Relaxed structures from a DFT study of interstitial P in BN (F-43m)

They can include metastable forms and reference structures, such as a clean host or a free molecule. Learned potentials proposed many of the starting structures, and made any amorphous part.

A periodic cell (B140N140P, charge +1), relaxed in r2SCAN:
281
Lattice="0 -10.829 -7.2194 10.829 7.2194 0 7.2194 0 10.829" pbc="T T T"
N 0.863 -9.968 -6.32
N 2.695 -8.137 -6.324
N 9.911 -4.519 -5.851
B 3.603 -9.03 -5.417
B 1.802 -7.227 -5.423
B 5.402 -7.224 -5.404
B 10.808 -1.803 -5.4
B 7.148 -5.414 -5.307
B 8.979 -3.545 -5.222
N 2.7 -9.932 -4.514
N 0.898 -8.128 -4.517
N 4.503 -8.127 -4.512
N 2.707 -6.323 -4.522
N 6.274 -6.321 -4.46
N 4.514 -4.513 -4.515
N 6.314 -2.706 -4.502
N 8.069 -4.498 -4.416
N 9.916 -2.655 -4.434
B 1.8 -9.025 -3.609
B 3.602 -7.221 -3.613
B 7.206 -7.229 -3.578
B 1.809 -5.421 -3.623
B 5.387 -5.412 -3.582
B 3.617 -3.61 -3.619
B 7.186 -3.595 -3.553
B 10.835 -3.597 -3.561
B 5.414 -1.8 -3.606
B 9.015 -1.768 -3.562
B 10.825 0.001 -3.61
B 9.011 -5.423 -3.544
N 2.7 -8.12 -2.714
N 6.31 -8.123 -2.699
N 4.495 -6.315 -2.7
N 8.112 -6.324 -2.677
N 2.715 -4.519 -2.718
N 6.294 -4.507 -2.677
N 9.923 -4.509 -2.682
N 4.513 -2.708 -2.706
N 8.11 -2.691 -2.676
N 11.73 -2.698 -2.691
N 6.314 -0.898 -2.699
N 9.923 -0.88 -2.684
N 8.121 0.907 -2.703
N 11.734 0.9 -2.715
B 3.603 -9.018 -1.817
B 5.406 -7.21 -1.808
B 3.604 -5.416 -1.802
B 7.209 -5.41 -1.784
B 10.83 -5.418 -1.789
B 1.822 -3.623 -1.827
B 5.404 -3.606 -1.786
B 9.017 -3.6 -1.782
B 12.631 -3.606 -1.801
B 3.621 -1.807 -1.81
B 7.213 -1.793 -1.785
B 10.825 -1.793 -1.79
B 5.418 0.004 -1.8
B 9.021 0.016 -1.79
B 12.63 0.002 -1.807
B 7.222 1.814 -1.8
B 10.829 1.8 -1.818
N 10.022 4.442 -1.122
N 0.999 -0.966 -0.991
N 4.505 -8.104 -0.923
N 8.123 -8.124 -0.899
N 2.7 -6.313 -0.903
N 6.311 -6.312 -0.899
N 9.929 -6.32 -0.892
N 4.505 -4.513 -0.893
N 8.119 -4.509 -0.89
N 11.724 -4.511 -0.905
N 2.718 -2.721 -0.906
N 6.311 -2.702 -0.889
N 9.924 -2.7 -0.892
N 13.525 -2.697 -0.917
N 4.512 -0.902 -0.899
N 8.119 -0.892 -0.89
N 11.727 -0.893 -0.899
N 6.32 0.909 -0.896
N 9.926 0.917 -0.895
N 8.136 2.731 -0.896
N 11.737 2.707 -0.912
B 5.41 -8.994 -0.044
B 3.603 -7.211 -0.007
B 7.221 -7.209 -0.007
B 5.411 -5.412 0.004
B 9.026 -5.413 0.007
B 12.623 -5.415 -0.016
B 3.613 -3.617 0.006
B 7.217 -3.606 0.009
B 10.827 -3.606 0.002
B 14.42 -3.598 -0.039
B 1.846 -1.835 0.005
B 5.415 -1.803 0.009
B 9.022 -1.797 0.009
B 12.627 -1.797 -0.004
B 3.615 -0.002 0.001
B 7.22 0.007 0.008
B 10.825 0.009 0.004
B 5.416 1.805 0.006
B 9.023 1.818 0.006
B 12.631 1.807 -0.002
B 7.224 3.615 0.019
B 10.826 3.615 -0.034
B 8.994 5.384 0.728
N 15.32 -2.654 0.822
N 6.315 -8.105 0.88
N 4.505 -6.314 0.901
N 8.124 -6.316 0.903
N 11.737 -6.318 0.904
N 2.7 -4.509 0.906
N 6.315 -4.512 0.906
N 9.93 -4.511 0.904
N 13.509 -4.509 0.86
N 4.511 -2.709 0.908
N 8.122 -2.705 0.907
N 11.729 -2.702 0.9
N 2.707 -0.911 0.905
N 6.316 -0.899 0.908
N 9.927 -0.896 0.906
N 13.527 -0.891 0.895
N 4.509 0.9 0.904
N 8.122 0.911 0.91
N 11.727 0.912 0.904
N 6.316 2.707 0.913
N 9.917 2.729 0.91
N 11.71 4.532 0.911
N 8.044 4.439 1.117
B 16.187 -3.546 1.659
B 7.233 -8.981 1.763
B 5.41 -7.21 1.796
B 9.032 -7.217 1.8
B 7.22 -5.414 1.803
B 10.834 -5.416 1.804
B 5.415 -3.611 1.808
B 9.026 -3.61 1.805
B 12.629 -3.609 1.791
B 3.615 -1.812 1.814
B 7.221 -1.804 1.807
B 10.83 -1.801 1.804
B 14.425 -1.788 1.783
B 1.807 -0.021 1.821
B 5.413 -0.003 1.808
B 9.026 0.003 1.809
B 12.629 0.007 1.803
B 7.216 1.795 1.819
B 10.831 1.81 1.81
B 14.435 1.806 1.807
B 12.633 3.604 1.816
B 9.023 3.542 1.913
B 10.888 5.374 1.996
N 15.277 -4.424 2.494
N 6.255 -9.836 2.619
N 8.121 -8.125 2.698
N 6.316 -6.321 2.702
N 9.93 -6.321 2.704
N 4.511 -4.516 2.706
N 8.124 -4.515 2.704
N 11.74 -4.514 2.703
N 6.318 -2.708 2.707
N 9.932 -2.708 2.703
N 13.538 -2.702 2.696
N 4.51 -0.904 2.709
N 8.124 -0.901 2.707
N 11.735 -0.9 2.704
N 15.327 -0.894 2.7
N 6.313 0.899 2.711
N 9.93 0.904 2.711
N 13.533 0.904 2.707
N 11.732 2.705 2.719
N 13.537 4.508 2.715
N 8.118 2.669 2.762
N 9.937 4.464 2.803
N 11.777 6.31 2.784
B 9.012 -9.04 3.596
B 7.218 -7.221 3.602
B 10.829 -7.224 3.606
B 5.414 -5.418 3.605
B 9.027 -5.418 3.602
B 12.642 -5.417 3.608
B 7.222 -3.613 3.603
B 10.836 -3.612 3.602
B 14.444 -3.614 3.576
B 5.415 -1.809 3.608
B 9.031 -1.806 3.603
B 12.638 -1.803 3.602
B 16.213 -1.766 3.611
B 3.61 -0.004 3.613
B 7.221 -0.005 3.61
B 10.836 -0.001 3.608
B 14.431 0.006 3.607
B 5.41 1.804 3.61
B 9.028 1.779 3.64
B 12.637 1.801 3.615
B 14.442 3.602 3.611
B 10.84 3.578 3.665
B 12.664 5.407 3.653
N 8.122 -6.327 4.5
N 11.733 -6.322 4.511
N 6.319 -4.52 4.502
N 9.933 -4.518 4.501
N 13.554 -4.523 4.516
N 4.513 -2.713 4.508
N 8.129 -2.711 4.501
N 11.744 -2.711 4.502
N 15.359 -2.727 4.521
N 6.319 -0.905 4.506
N 9.938 -0.905 4.504
N 13.542 -0.907 4.511
N 17.138 -0.907 4.508
N 4.509 0.905 4.506
N 8.126 0.889 4.521
N 11.737 0.899 4.515
N 15.339 0.899 4.507
N 9.932 2.686 4.543
N 13.538 2.702 4.513
N 11.741 4.502 4.538
N 13.548 6.316 4.529
B 7.222 -5.426 5.397
B 10.83 -5.417 5.408
B 5.417 -3.619 5.4
B 9.035 -3.616 5.395
B 12.638 -3.607 5.413
B 7.227 -1.81 5.397
B 10.846 -1.807 5.399
B 14.433 -1.803 5.424
B 5.415 0.002 5.4
B 9.037 -0.007 5.408
B 12.64 -0.001 5.414
B 16.237 0 5.414
B 7.222 1.804 5.41
B 10.837 1.794 5.429
B 14.439 1.801 5.411
B 9.026 3.601 5.435
B 12.641 3.602 5.425
B 14.445 5.411 5.414
N 8.131 -4.528 6.29
N 6.325 -2.718 6.293
N 9.95 -2.712 6.289
N 8.14 -0.906 6.294
N 11.742 -0.903 6.311
N 15.337 -0.898 6.326
N 6.32 0.913 6.296
N 9.935 0.895 6.32
N 13.538 0.902 6.319
N 17.146 0.89 6.303
N 11.738 2.702 6.326
N 15.342 2.699 6.304
N 13.538 4.508 6.312
N 15.341 6.32 6.3
B 7.234 -3.634 7.173
B 9.06 -1.813 7.173
B 7.234 0.007 7.174
B 10.847 -0.001 7.211
B 14.434 0.005 7.226
B 9.034 1.806 7.213
B 12.64 1.805 7.224
B 16.244 1.788 7.199
B 10.835 3.607 7.225
B 14.441 3.604 7.202
B 16.247 5.41 7.175
N 8.18 -2.732 8.037
N 6.338 -0.888 8.04
N 9.949 -0.905 8.1
N 8.129 0.904 8.11
N 11.738 0.903 8.125
N 9.931 2.705 8.123
N 13.543 2.711 8.124
N 17.151 2.675 8.075
N 15.341 4.506 8.083
B 7.289 -1.866 8.876
B 9.074 0.011 8.984
B 10.839 1.809 9.023
B 12.644 3.611 9.027
B 16.256 3.578 8.953
B 14.412 5.422 8.954
N 9.93 0.9 9.922
N 11.737 2.708 9.929
N 13.559 4.524 9.931
B 16.52 5.679 10.164
P 17.794 6.962 10.707

A periodic cell (B140N140P, charge +3), relaxed in r2SCAN:
281
Lattice="0 -10.829 -7.2194 10.829 7.2194 0 7.2194 0 10.829" pbc="T T T"
N 0.868 -9.962 -6.352
N 2.697 -8.133 -6.326
N 9.861 -4.574 -6.149
B 3.606 -9.031 -5.42
B 1.799 -7.224 -5.422
B 5.405 -7.226 -5.414
B 7.181 -5.411 -5.373
B 10.802 -1.798 -5.408
B 8.975 -3.577 -5.318
N 2.696 -9.935 -4.523
N 0.893 -8.133 -4.524
N 4.506 -8.128 -4.516
N 2.703 -6.323 -4.519
N 6.304 -6.321 -4.502
N 4.512 -4.514 -4.515
N 8.097 -4.511 -4.483
N 6.314 -2.705 -4.51
N 9.916 -2.7 -4.495
B 1.798 -9.03 -3.614
B 3.604 -7.225 -3.616
B 7.216 -7.223 -3.601
B 1.806 -5.424 -3.616
B 5.405 -5.414 -3.602
B 9.017 -5.42 -3.581
B 3.619 -3.613 -3.614
B 7.202 -3.601 -3.584
B 10.826 -3.61 -3.589
B 5.418 -1.801 -3.608
B 9.014 -1.791 -3.589
B 10.822 -0.002 -3.609
N 2.701 -8.126 -2.714
N 6.315 -8.124 -2.707
N 4.508 -6.321 -2.712
N 8.119 -6.319 -2.701
N 2.717 -4.525 -2.711
N 6.311 -4.511 -2.702
N 9.924 -4.513 -2.702
N 4.518 -2.71 -2.71
N 8.118 -2.703 -2.699
N 11.727 -2.708 -2.708
N 6.316 -0.901 -2.706
N 9.924 -0.899 -2.703
N 8.119 0.902 -2.707
N 11.73 0.901 -2.71
B 3.603 -9.024 -1.814
B 5.415 -7.211 -1.814
B 3.618 -5.424 -1.805
B 7.218 -5.409 -1.801
B 10.828 -5.416 -1.799
B 1.847 -3.648 -1.802
B 5.419 -3.612 -1.799
B 9.021 -3.606 -1.795
B 12.626 -3.612 -1.808
B 3.639 -1.812 -1.81
B 7.218 -1.802 -1.797
B 10.824 -1.805 -1.8
B 5.42 -0.001 -1.807
B 9.021 -0.001 -1.801
B 12.63 -0.005 -1.807
B 7.209 1.793 -1.81
B 10.827 1.792 -1.806
N 1.07 -0.967 -0.965
N 4.508 -8.112 -0.915
N 8.124 -8.119 -0.905
N 2.705 -6.317 -0.904
N 6.318 -6.311 -0.908
N 9.928 -6.316 -0.903
N 4.517 -4.518 -0.901
N 8.122 -4.51 -0.902
N 11.73 -4.512 -0.903
N 2.737 -2.732 -0.902
N 6.317 -2.706 -0.9
N 9.927 -2.706 -0.9
N 13.528 -2.707 -0.909
N 4.517 -0.905 -0.903
N 8.122 -0.9 -0.9
N 11.729 -0.902 -0.903
N 6.316 0.901 -0.903
N 9.926 0.905 -0.901
N 8.116 2.703 -0.903
N 11.733 2.711 -0.901
N 9.909 4.496 -0.929
B 5.418 -8.983 -0.038
B 3.606 -7.21 -0.003
B 7.228 -7.194 -0.018
B 5.42 -5.41 -0.002
B 9.027 -5.407 -0.001
B 12.622 -5.42 -0.01
B 3.635 -3.627 0.008
B 7.222 -3.607 0.002
B 10.826 -3.608 0.002
B 14.411 -3.614 -0.028
B 1.901 -1.855 0.032
B 5.424 -1.808 0.004
B 9.023 -1.805 0.003
B 12.624 -1.802 -0.002
B 3.631 -0.003 0
B 7.221 -0.003 0.001
B 10.827 -0.003 0.002
B 5.412 1.797 -0.002
B 9.023 1.794 0.001
B 12.641 1.795 0.008
B 7.192 3.582 -0.004
B 10.87 3.576 0.041
B 8.953 5.356 0.228
N 6.317 -8.092 0.878
N 4.51 -6.311 0.899
N 8.126 -6.309 0.899
N 11.731 -6.317 0.9
N 2.71 -4.515 0.905
N 6.319 -4.511 0.903
N 9.929 -4.51 0.903
N 13.532 -4.513 0.897
N 4.52 -2.711 0.907
N 8.123 -2.707 0.903
N 11.733 -2.706 0.905
N 15.301 -2.662 0.863
N 2.724 -0.913 0.909
N 6.319 -0.902 0.904
N 9.927 -0.901 0.903
N 13.525 -0.891 0.901
N 4.512 0.898 0.902
N 8.124 0.904 0.903
N 11.729 0.906 0.903
N 6.31 2.699 0.902
N 9.928 2.713 0.904
N 8.082 4.473 0.947
N 11.739 4.515 0.91
B 16.182 -3.382 1.736
B 7.251 -8.928 1.755
B 5.409 -7.19 1.798
B 9.038 -7.199 1.794
B 3.611 -5.412 1.809
B 7.223 -5.405 1.802
B 10.828 -5.411 1.801
B 5.422 -3.611 1.808
B 9.024 -3.606 1.804
B 12.623 -3.609 1.804
B 3.63 -1.815 1.818
B 7.223 -1.806 1.805
B 10.826 -1.803 1.806
B 14.402 -1.763 1.808
B 1.812 -0.027 1.813
B 5.42 -0.005 1.805
B 9.026 -0.003 1.806
B 12.625 0.009 1.808
B 7.218 1.795 1.807
B 10.835 1.796 1.815
B 9.027 3.573 1.846
B 12.652 3.594 1.825
B 10.858 5.366 1.9
N 6.253 -9.759 2.642
N 8.128 -8.105 2.697
N 6.316 -6.312 2.705
N 9.93 -6.313 2.705
N 4.513 -4.512 2.708
N 8.123 -4.51 2.707
N 11.733 -4.511 2.707
N 15.325 -4.537 2.688
N 6.319 -2.707 2.71
N 9.928 -2.707 2.708
N 13.542 -2.705 2.709
N 4.516 -0.905 2.711
N 8.123 -0.902 2.708
N 11.732 -0.901 2.708
N 15.318 -0.873 2.707
N 6.317 0.9 2.707
N 9.928 0.903 2.709
N 13.529 0.911 2.709
N 8.12 2.696 2.719
N 11.732 2.706 2.712
N 9.926 4.489 2.737
N 13.541 4.509 2.713
N 11.736 6.308 2.723
B 9.032 -9.017 3.583
B 7.22 -7.199 3.607
B 10.827 -7.219 3.603
B 5.413 -5.409 3.609
B 9.024 -5.41 3.605
B 12.621 -5.416 3.607
B 7.221 -3.608 3.606
B 10.825 -3.607 3.608
B 5.418 -1.809 3.609
B 9.026 -1.804 3.606
B 12.625 -1.794 3.615
B 16.195 -1.709 3.64
B 3.61 -0.007 3.608
B 7.222 -0.002 3.606
B 10.83 0.001 3.611
B 14.421 0.025 3.615
B 5.413 1.801 3.605
B 9.028 1.796 3.618
B 12.633 1.806 3.615
B 10.834 3.592 3.634
B 14.442 3.604 3.613
B 12.644 5.404 3.627
B 14.405 -3.567 3.651
N 8.121 -6.318 4.508
N 11.729 -6.32 4.511
N 6.317 -4.513 4.51
N 9.927 -4.513 4.51
N 13.539 -4.511 4.513
N 4.512 -2.71 4.512
N 8.123 -2.705 4.514
N 11.735 -2.706 4.509
N 15.344 -2.699 4.52
N 6.319 -0.903 4.514
N 9.928 -0.901 4.512
N 13.535 -0.897 4.513
N 17.137 -0.886 4.517
N 4.509 0.901 4.51
N 8.123 0.9 4.515
N 11.732 0.903 4.513
N 15.337 0.909 4.513
N 9.928 2.701 4.52
N 13.536 2.707 4.513
N 11.733 4.508 4.519
N 13.536 6.314 4.513
B 7.217 -5.417 5.406
B 10.825 -5.416 5.411
B 5.409 -3.62 5.403
B 9.027 -3.611 5.405
B 12.624 -3.602 5.421
B 7.22 -1.806 5.404
B 10.838 -1.801 5.406
B 14.422 -1.784 5.433
B 5.413 -0.002 5.402
B 9.035 0.005 5.405
B 12.635 0.006 5.414
B 16.233 0.018 5.425
B 7.227 1.811 5.404
B 10.835 1.804 5.415
B 14.434 1.806 5.413
B 9.028 3.611 5.417
B 12.632 3.604 5.415
B 14.432 5.406 5.404
N 8.122 -4.519 6.309
N 6.316 -2.713 6.313
N 9.939 -2.709 6.305
N 8.124 -0.901 6.323
N 11.74 -0.901 6.31
N 15.338 -0.896 6.322
N 6.318 0.904 6.32
N 9.931 0.903 6.316
N 13.536 0.904 6.316
N 17.143 0.904 6.317
N 11.732 2.707 6.317
N 15.339 2.704 6.314
N 13.533 4.51 6.313
N 15.335 6.316 6.312
B 7.216 -3.638 7.191
B 9.066 -1.802 7.182
B 7.261 0.041 7.186
B 10.854 0.005 7.202
B 14.432 0.003 7.223
B 9.045 1.823 7.203
B 12.635 1.803 7.214
B 16.236 1.795 7.212
B 10.832 3.613 7.213
B 14.42 3.591 7.201
B 16.208 5.38 7.167
N 8.167 -2.747 8.082
N 6.292 -0.922 8.105
N 9.957 -0.903 8.098
N 8.13 0.91 8.125
N 11.738 0.904 8.118
N 9.932 2.712 8.118
N 13.533 2.704 8.119
N 17.145 2.702 8.116
N 15.328 4.499 8.108
B 7.447 -1.876 8.964
B 9.12 0.029 8.975
B 10.846 1.815 9.014
B 12.624 3.602 9.016
B 16.209 3.557 8.989
B 14.387 5.379 8.989
B 16.781 5.951 9.561
N 9.942 0.907 9.918
N 11.733 2.707 9.924
N 13.532 4.507 9.925
P 17.882 7.053 10.663

A periodic cell (B140N140P, charge +2, net moment 1 μB), relaxed in r2SCAN with forces of up to 0.16 eV/Å left:
281
Lattice="0 -10.829 -7.2194 10.829 7.2194 0 7.2194 0 10.829" pbc="T T T"
N 0.871 -9.972 -6.334
N 2.696 -8.139 -6.326
N 9.825 -4.468 -5.994
B 3.605 -9.034 -5.419
B 1.802 -7.229 -5.423
B 5.401 -7.228 -5.408
B 10.804 -1.8 -5.398
B 7.142 -5.409 -5.323
B 8.959 -3.519 -5.235
N 2.698 -9.937 -4.518
N 0.898 -8.134 -4.521
N 4.504 -8.131 -4.514
N 2.707 -6.329 -4.521
N 6.282 -6.321 -4.474
N 4.508 -4.515 -4.51
N 6.305 -2.699 -4.498
N 8.069 -4.494 -4.434
N 9.912 -2.658 -4.444
B 1.801 -9.031 -3.609
B 3.604 -7.228 -3.612
B 7.21 -7.225 -3.59
B 1.811 -5.428 -3.622
B 5.39 -5.416 -3.583
B 9.007 -5.414 -3.561
B 3.617 -3.613 -3.617
B 7.184 -3.593 -3.557
B 10.827 -3.598 -3.571
B 9.012 -1.768 -3.562
B 10.826 -0.004 -3.61
N 2.704 -8.13 -2.711
N 6.313 -8.125 -2.704
N 4.501 -6.325 -2.7
N 8.113 -6.319 -2.689
N 2.72 -4.527 -2.717
N 6.296 -4.509 -2.682
N 9.922 -4.508 -2.689
N 4.514 -2.708 -2.707
N 8.111 -2.693 -2.68
N 11.732 -2.705 -2.695
N 6.313 -0.896 -2.701
N 9.925 -0.885 -2.686
N 8.12 0.906 -2.706
N 11.737 0.893 -2.716
B 3.608 -9.029 -1.81
B 5.412 -7.22 -1.805
B 9.026 -7.22 -1.796
B 3.611 -5.425 -1.801
B 7.21 -5.411 -1.789
B 10.829 -5.416 -1.793
B 1.838 -3.638 -1.825
B 5.407 -3.608 -1.789
B 9.018 -3.602 -1.784
B 12.634 -3.612 -1.8
B 3.63 -1.808 -1.814
B 7.213 -1.795 -1.787
B 10.827 -1.799 -1.79
B 5.419 0.005 -1.804
B 9.022 0.011 -1.792
B 12.635 -0.007 -1.806
B 7.219 1.806 -1.807
B 10.835 1.788 -1.819
N 10.051 4.402 -1.118
N 1.049 -0.961 -1.004
N 4.511 -8.123 -0.908
N 8.124 -8.121 -0.905
N 2.708 -6.324 -0.902
N 6.314 -6.317 -0.899
N 9.928 -6.317 -0.899
N 4.51 -4.519 -0.895
N 8.119 -4.51 -0.894
N 11.733 -4.513 -0.899
N 2.728 -2.728 -0.91
N 6.312 -2.704 -0.893
N 9.927 -2.704 -0.893
N 13.535 -2.711 -0.904
N 4.515 -0.902 -0.903
N 8.121 -0.895 -0.893
N 11.733 -0.902 -0.897
N 6.319 0.908 -0.9
N 9.929 0.911 -0.899
N 8.133 2.722 -0.906
N 11.749 2.695 -0.915
B 5.42 -9.011 -0.028
B 3.61 -7.22 -0.001
B 7.224 -7.209 -0.01
B 5.415 -5.415 0.003
B 9.026 -5.412 0.003
B 12.63 -5.421 -0.006
B 3.622 -3.622 0.004
B 7.218 -3.607 0.007
B 10.829 -3.61 0.005
B 14.429 -3.617 -0.021
B 1.871 -1.841 0.001
B 5.418 -1.804 0.006
B 9.023 -1.801 0.007
B 12.632 -1.806 0.002
B 3.623 -0.003 -0.003
B 7.221 0.004 0.004
B 10.829 0.002 0.004
B 5.415 1.801 0.001
B 9.025 1.81 -0.001
B 12.64 1.797 -0.003
B 7.204 3.598 0.002
B 10.849 3.594 -0.027
B 8.788 5.567 0.499
N 6.317 -8.112 0.886
N 4.509 -6.317 0.903
N 8.124 -6.316 0.901
N 11.735 -6.318 0.902
N 2.702 -4.509 0.902
N 6.316 -4.514 0.905
N 9.93 -4.513 0.904
N 13.539 -4.519 0.899
N 4.514 -2.71 0.905
N 8.123 -2.706 0.905
N 11.737 -2.71 0.907
N 15.329 -2.7 0.874
N 2.714 -0.912 0.901
N 6.318 -0.9 0.905
N 9.93 -0.9 0.904
N 13.536 -0.903 0.903
N 4.511 0.899 0.901
N 8.124 0.91 0.904
N 11.731 0.908 0.902
N 6.313 2.704 0.905
N 9.921 2.731 0.893
N 11.704 4.54 0.89
N 8.042 4.483 1.011
B 16.238 -3.541 1.714
B 7.246 -8.972 1.76
B 5.412 -7.207 1.799
B 9.034 -7.212 1.795
B 7.221 -5.413 1.802
B 10.83 -5.416 1.802
B 5.418 -3.611 1.806
B 9.026 -3.609 1.804
B 12.632 -3.614 1.805
B 3.62 -1.813 1.811
B 7.222 -1.805 1.804
B 10.83 -1.804 1.805
B 14.428 -1.794 1.803
B 1.81 -0.026 1.816
B 5.417 -0.004 1.805
B 9.027 0.002 1.804
B 12.631 0.004 1.805
B 7.219 1.799 1.809
B 10.831 1.809 1.803
B 14.436 1.807 1.806
B 12.633 3.607 1.811
B 9.022 3.583 1.852
B 10.835 5.385 1.922
N 6.262 -9.839 2.641
N 8.124 -8.123 2.697
N 6.317 -6.321 2.704
N 9.93 -6.321 2.703
N 4.511 -4.514 2.705
N 8.124 -4.515 2.704
N 11.737 -4.515 2.707
N 15.312 -4.515 2.688
N 6.319 -2.708 2.706
N 9.931 -2.709 2.704
N 13.543 -2.709 2.714
N 4.513 -0.905 2.707
N 8.125 -0.9 2.704
N 11.735 -0.9 2.705
N 15.328 -0.893 2.707
N 6.316 0.9 2.707
N 9.929 0.909 2.703
N 13.532 0.907 2.705
N 8.119 2.698 2.726
N 11.728 2.713 2.707
N 13.533 4.512 2.707
N 11.736 6.313 2.74
N 9.918 4.493 2.753
B 9.027 -9.032 3.586
B 7.22 -7.216 3.602
B 10.827 -7.225 3.604
B 5.413 -5.414 3.604
B 9.026 -5.418 3.601
B 12.623 -5.418 3.613
B 7.222 -3.612 3.602
B 10.83 -3.61 3.605
B 5.418 -1.809 3.605
B 9.03 -1.804 3.601
B 12.629 -1.795 3.612
B 16.204 -1.748 3.63
B 3.61 -0.008 3.608
B 7.223 -0.002 3.604
B 10.833 0.005 3.604
B 14.427 0.014 3.61
B 5.413 1.8 3.607
B 9.027 1.797 3.618
B 12.633 1.807 3.609
B 10.831 3.595 3.637
B 14.439 3.605 3.607
B 12.644 5.408 3.63
B 14.402 -3.57 3.662
N 8.123 -6.328 4.501
N 11.729 -6.323 4.512
N 6.319 -4.519 4.503
N 9.932 -4.519 4.502
N 13.525 -4.508 4.534
N 4.512 -2.712 4.506
N 8.129 -2.71 4.502
N 11.738 -2.706 4.506
N 15.331 -2.688 4.545
N 6.321 -0.905 4.506
N 9.935 -0.9 4.501
N 13.533 -0.894 4.514
N 17.138 -0.903 4.512
N 4.51 0.899 4.507
N 8.126 0.9 4.51
N 11.733 0.907 4.509
N 15.338 0.903 4.508
N 9.927 2.702 4.522
N 13.535 2.708 4.509
N 11.733 4.509 4.522
N 13.539 6.314 4.517
B 7.222 -5.426 5.396
B 10.826 -5.42 5.411
B 5.415 -3.619 5.398
B 9.035 -3.616 5.394
B 12.617 -3.599 5.429
B 7.228 -1.809 5.395
B 10.842 -1.801 5.397
B 14.416 -1.778 5.44
B 5.417 -0.003 5.399
B 9.038 0.003 5.398
B 12.634 0.009 5.412
B 16.234 0.007 5.418
B 7.225 1.807 5.405
B 10.834 1.805 5.415
B 14.435 1.805 5.409
B 12.635 3.606 5.416
B 14.44 5.408 5.407
N 8.133 -4.531 6.29
N 6.325 -2.718 6.297
N 9.952 -2.711 6.287
N 8.14 -0.903 6.295
N 11.74 -0.897 6.307
N 15.333 -0.89 6.33
N 6.323 0.906 6.303
N 9.935 0.904 6.311
N 13.536 0.908 6.316
N 17.147 0.89 6.303
N 11.735 2.708 6.317
N 15.342 2.701 6.305
N 13.538 4.509 6.312
N 15.343 6.313 6.306
B 7.236 -3.643 7.168
B 9.073 -1.81 7.163
B 12.63 -1.796 7.225
B 7.25 0.016 7.172
B 10.852 0.006 7.2
B 14.431 0.01 7.228
B 9.04 1.814 7.204
B 12.637 1.808 7.216
B 16.244 1.784 7.196
B 10.834 3.611 7.216
B 14.435 3.599 7.201
B 16.243 5.399 7.174
N 8.196 -2.744 8.03
N 6.342 -0.903 8.059
N 9.96 -0.902 8.088
N 8.136 0.906 8.109
N 11.739 0.907 8.118
N 9.933 2.709 8.117
N 13.539 2.71 8.12
N 17.155 2.669 8.073
N 15.345 4.503 8.102
B 7.362 -1.875 8.867
B 16.254 3.552 8.947
B 9.104 0.02 8.969
B 10.844 1.812 9.015
B 12.63 3.603 9.02
B 14.405 5.376 8.999
N 9.94 0.904 9.915
N 11.735 2.707 9.925
N 13.537 4.508 9.931
B 16.737 5.699 9.975
P 17.873 6.998 10.701

A periodic cell (B64N64P, charge +3), relaxed in HSE06:
129
Lattice="-7.2194 0 7.2194 0 7.2194 7.2194 -7.2194 7.2194 0" pbc="T T T"
B -3.605 1.829 1.832
B -0.012 1.812 1.813
B -5.388 3.611 1.831
B -5.403 7.204 1.815
B -7.178 5.38 1.905
B -9.055 7.26 1.905
N -2.695 2.72 2.72
N -4.497 4.521 2.719
N -6.299 6.32 2.731
N -8.114 8.137 2.731
B -5.388 1.828 3.615
B -7.197 3.625 3.626
B -3.607 3.609 3.612
B -9.012 5.425 3.641
B -5.399 5.417 3.629
B -1.823 5.396 3.577
B -10.811 7.238 3.627
B -7.207 7.228 3.639
B -9.018 9.036 3.628
B -5.412 9.023 3.613
N -4.497 2.719 4.522
N -6.301 4.525 4.525
N -2.703 4.513 4.513
N -8.108 6.327 4.526
N -4.5 6.327 4.521
N -9.911 8.135 4.525
N -6.303 8.132 4.526
N -8.108 9.934 4.519
B -7.178 1.904 5.382
B -9.012 3.64 5.426
B -5.399 3.627 5.42
B -1.82 3.575 5.394
B -10.796 5.424 5.426
B -7.205 5.429 5.43
B -3.641 5.393 5.397
B -9.007 7.231 5.43
B -5.408 7.228 5.43
B -12.532 7.257 5.382
B -10.809 9.036 5.42
B -7.208 9.026 5.43
B -1.26 5.955 5.958
N -6.3 2.732 6.32
N -8.108 4.526 6.327
N -4.501 4.521 6.327
N -9.909 6.327 6.328
N -6.301 6.33 6.329
N -2.705 6.303 6.311
N -11.705 8.136 6.321
N -8.106 8.134 6.33
N -4.493 8.133 6.331
N -9.914 9.935 6.326
N -6.302 9.941 6.331
N -8.123 11.729 6.301
P -0.158 7.06 7.059
B -5.404 1.813 7.206
B -10.811 3.624 7.241
B -7.207 3.638 7.23
B -9.007 5.428 7.233
B -5.408 5.429 7.229
B -10.799 7.228 7.23
B -7.205 7.23 7.232
B -9.007 9.028 7.229
B -5.401 9.035 7.245
B -10.842 10.813 7.221
B -9.055 1.902 7.26
B -12.532 5.38 7.26
B -3.622 7.269 7.271
B -7.167 10.815 7.27
B -9.083 12.587 7.456
N -8.115 2.731 8.136
N -9.911 4.525 8.135
N -6.303 4.527 8.132
N -11.705 6.32 8.136
N -8.106 6.33 8.134
N -4.494 6.332 8.134
N -13.561 8.092 8.092
N -9.909 8.132 8.131
N -6.301 8.134 8.135
N -2.689 8.14 8.14
N -11.735 9.919 8.122
N -8.105 9.942 8.133
N -4.497 9.939 8.137
N -6.296 11.748 8.14
N -9.955 11.7 8.17
N -8.176 13.481 8.3
B -9.018 3.627 9.038
B -5.412 3.611 9.025
B -10.809 5.418 9.038
B -7.208 5.429 9.029
B -9.007 7.228 9.029
B -5.401 7.242 9.038
B -10.823 9.023 9.024
B -7.194 9.035 9.037
B -9.007 10.812 9.063
B -10.844 12.648 9.065
N -8.109 4.521 9.935
N -9.916 6.327 9.934
N -6.303 6.331 9.943
N -11.736 8.122 9.919
N -8.104 8.133 9.942
N -4.497 8.136 9.939
N -13.533 9.918 9.918
N -9.92 9.932 9.931
N -6.299 9.938 9.939
N -11.724 11.735 9.931
N -8.109 11.724 9.958
N -9.931 13.547 9.958
B -10.842 7.22 10.814
B -7.168 7.267 10.818
B -9.007 9.063 10.812
B -14.434 10.812 10.813
B -10.816 10.839 10.84
B -12.593 12.647 10.813
N -8.133 6.309 11.731
N -6.296 8.139 11.748
N -9.956 8.172 11.699
N -11.723 9.932 11.735
N -8.11 9.959 11.724
N -13.483 11.699 11.698
N -9.914 11.741 11.741
N -11.697 13.545 11.724
B -9.075 7.454 12.575
B -10.844 9.063 12.65
B -12.592 10.81 12.65
B -14.201 12.569 12.586
N -8.175 8.3 13.478
N -9.93 9.958 13.546
N -11.696 11.723 13.546
N -13.355 13.479 13.48
